Ba2Cu2PSb (P-6m2)

The starting structure is that of BaAgP (P6_3/mmc), with half of the P replaced by Sb and Ag replaced by Cu in one ordered arrangement.

The geometry is from PBEsol (GPAW, 550 eV cutoff) under symmetry constraints. Values from the machine-learned potential PET-OMAD-S follow a separate relaxation.

Computing times, on virtual CPUs of a shared server
Method | k-points | One run
PBEsol (GPAW) | 10×10×4 | 4 min on 2 CPUs
PET-OMAD-S | n/a | under 1 s on 1 CPU
One run is the wall time to compute the 6-atom cell from scratch, at fixed geometry with those k-points, plus any analysis of its bands, orbitals and charges, which differs between methods.

The density of states is a broadened average over interpolated bands, and can be 20% or more from the value at the Fermi level itself. The formation energy's elemental references include orthorhombic P.

Formation energy (eV/atom): PBEsol gives −0.698, PET-OMAD-S gives −0.683
Volume per atom (Å³): PBEsol gives 25.54, PET-OMAD-S gives 25.44
Bulk modulus (GPa): PET-OMAD-S gives 53
Density of states at E_F (states/eV per atom): PBEsol gives 0.22

It has no band gap in PBEsol.

At 0 K, PET-OMAD-S finds no imaginary vibration in a supercell of 24 atoms.

The crystal is hexagonal (P-6m2). Its primitive cell in fractional coordinates:
a, b, c = 4.347, 4.347, 9.364 Å; α, β, γ = 90°, 90°, 120°
P 0.3333 0.6667 0
Cu 0.3333 0.6667 0.5
Cu 0.6667 0.3333 0
Sb 0.6667 0.3333 0.5
Ba 0 0 0.2342
Ba 0 0 0.7658